Relaxed structures: La4AgZn2Al

In La4AgZn2Al, one Al atom in 4 was replaced by Si, Ga or Sn. All runs used one cell of 32 atoms, in which the atoms and the lattice relaxed.

La4AgZn2Al (R-3m), relaxed in PBEsol:
{"group": "R-3m", "cell": {"a": 5.262, "c": 25.839}, "sites": [["Ag", "3a", 0, 0, 0], ["Al", "3b", 0, 0, 0.5], ["La", "6c", 0, 0, 0.1244], ["La", "6c", 0, 0, 0.3748], ["Zn", "6c", 0, 0, 0.247]]}

La4AgZn2Al (R-3m), relaxed in HSE06:
{"group": "R-3m", "cell": {"a": 5.375, "c": 26.414}, "sites": [["Ag", "3a", 0, 0, 0], ["Al", "3b", 0, 0, 0.5], ["La", "6c", 0, 0, 0.1256], ["La", "6c", 0, 0, 0.3759], ["Zn", "6c", 0, 0, 0.2477]]}

Si substituting for Al in La4AgZn2Al (R-3m), 1 in 4, relaxed in r2SCAN:
{"group": "R-3m", "cell": {"a": 10.677, "c": 26.251}, "sites": [["Ag", "3a", 0, 0, 0], ["Ag", "9e", 0, 0.5, 0], ["Al", "9d", 0, 0.5, 0.5], ["La", "6c", 0, 0, 0.126], ["La", "6c", 0, 0, 0.3798], ["La", "18h", 0.0023, 0.5012, 0.3752], ["La", "18h", 0.0094, 0.5047, 0.126], ["Si", "3b", 0, 0, 0.5], ["Zn", "6c", 0, 0, 0.247], ["Zn", "18h", 0.0116, 0.5058, 0.7495]]}

Si substituting for Al in La4AgZn2Al (R-3m), 1 in 4, relaxed in PBEsol:
{"group": "R-3m", "cell": {"a": 10.5, "c": 25.804}, "sites": [["Ag", "3b", 0, 0, 0.5], ["Ag", "9d", 0, 0.5, 0.5], ["Al", "9e", 0, 0.5, 0], ["La", "6c", 0, 0, 0.1208], ["La", "6c", 0, 0, 0.3744], ["La", "18h", 0.0019, 0.5009, 0.8747], ["La", "18h", 0.0094, 0.5047, 0.6256], ["Si", "3a", 0, 0, 0], ["Zn", "6c", 0, 0, 0.2533], ["Zn", "18h", 0.0107, 0.5053, 0.2502]]}

Si substituting for Al in La4AgZn2Al (R-3m), 1 in 4, relaxed in HSE06:
{"group": "R-3m", "cell": {"a": 10.716, "c": 26.41}, "sites": [["Ag", "3a", 0, 0, 0], ["Ag", "9e", 0, 0.5, 0], ["Al", "9d", 0, 0.5, 0.5], ["La", "6c", 0, 0, 0.1267], ["La", "6c", 0, 0, 0.3805], ["La", "18h", 0.0019, 0.5009, 0.376], ["La", "18h", 0.0091, 0.5045, 0.1269], ["Si", "3b", 0, 0, 0.5], ["Zn", "6c", 0, 0, 0.2472], ["Zn", "18h", 0.0111, 0.5056, 0.7491]]}

Ga substituting for Al in La4AgZn2Al (R-3m), 1 in 4, relaxed in r2SCAN:
{"group": "R-3m", "cell": {"a": 10.696, "c": 26.245}, "sites": [["Ag", "3a", 0, 0, 0], ["Ag", "9e", 0, 0.5, 0], ["Al", "9d", 0, 0.5, 0.5], ["Ga", "3b", 0, 0, 0.5], ["La", "6c", 0, 0, 0.1251], ["La", "6c", 0, 0, 0.3764], ["La", "18h", 0.0012, 0.5006, 0.3753], ["La", "18h", 0.0029, 0.5015, 0.1252], ["Zn", "6c", 0, 0, 0.2472], ["Zn", "18h", 0.004, 0.502, 0.7515]]}

Ga substituting for Al in La4AgZn2Al (R-3m), 1 in 4, relaxed in PBEsol:
{"group": "R-3m", "cell": {"a": 10.516, "c": 25.823}, "sites": [["Ag", "3a", 0, 0, 0], ["Ag", "9e", 0, 0.5, 0], ["Al", "9d", 0, 0.5, 0.5], ["Ga", "3b", 0, 0, 0.5], ["La", "6c", 0, 0, 0.1248], ["La", "6c", 0, 0, 0.3761], ["La", "18h", 0.0011, 0.5005, 0.3749], ["La", "18h", 0.0031, 0.5015, 0.1248], ["Zn", "6c", 0, 0, 0.2468], ["Zn", "18h", 0.0038, 0.5019, 0.752]]}

Ga substituting for Al in La4AgZn2Al (R-3m), 1 in 4, relaxed in HSE06:
{"group": "R-3m", "cell": {"a": 10.742, "c": 26.4}, "sites": [["Ag", "3b", 0, 0, 0.5], ["Ag", "9d", 0, 0.5, 0.5], ["Al", "9e", 0, 0.5, 0], ["Ga", "3a", 0, 0, 0], ["La", "6c", 0, 0, 0.1231], ["La", "6c", 0, 0, 0.3741], ["La", "18h", 0.001, 0.5005, 0.876], ["La", "18h", 0.0021, 0.501, 0.6259], ["Zn", "6c", 0, 0, 0.2524], ["Zn", "18h", 0.0033, 0.5016, 0.2515]]}

Sn substituting for Al in La4AgZn2Al (R-3m), 1 in 4, relaxed in r2SCAN:
{"group": "R-3m", "cell": {"a": 10.737, "c": 26.335}, "sites": [["Ag", "3a", 0, 0, 0], ["Ag", "9e", 0, 0.5, 0], ["Al", "9d", 0, 0.5, 0.5], ["La", "6c", 0, 0, 0.1246], ["La", "6c", 0, 0, 0.3733], ["La", "18h", 0.0006, 0.5003, 0.6249], ["La", "18h", 0.0056, 0.5028, 0.8758], ["Sn", "3b", 0, 0, 0.5], ["Zn", "6c", 0, 0, 0.2485], ["Zn", "18h", 0.0042, 0.5021, 0.7513]]}

Sn substituting for Al in La4AgZn2Al (R-3m), 1 in 4, relaxed in PBEsol:
{"group": "R-3m", "cell": {"a": 10.555, "c": 25.896}, "sites": [["Ag", "3b", 0, 0, 0.5], ["Ag", "9d", 0, 0.5, 0.5], ["Al", "9e", 0, 0.5, 0], ["La", "6c", 0, 0, 0.1272], ["La", "6c", 0, 0, 0.3757], ["La", "18h", 0.0005, 0.5002, 0.1254], ["La", "18h", 0.0053, 0.5026, 0.3762], ["Sn", "3a", 0, 0, 0], ["Zn", "6c", 0, 0, 0.2522], ["Zn", "18h", 0.0025, 0.5012, 0.2521]]}

Sn substituting for Al in La4AgZn2Al (R-3m), 1 in 4, relaxed in HSE06:
{"group": "R-3m", "cell": {"a": 10.778, "c": 26.487}, "sites": [["Ag", "3b", 0, 0, 0.5], ["Ag", "9d", 0, 0.5, 0.5], ["Al", "9e", 0, 0.5, 0], ["La", "6c", 0, 0, 0.1259], ["La", "6c", 0, 0, 0.3746], ["La", "18h", 0.0006, 0.5003, 0.1242], ["La", "18h", 0.0056, 0.5028, 0.3751], ["Sn", "3a", 0, 0, 0], ["Zn", "6c", 0, 0, 0.251], ["Zn", "18h", 0.004, 0.502, 0.2512]]}
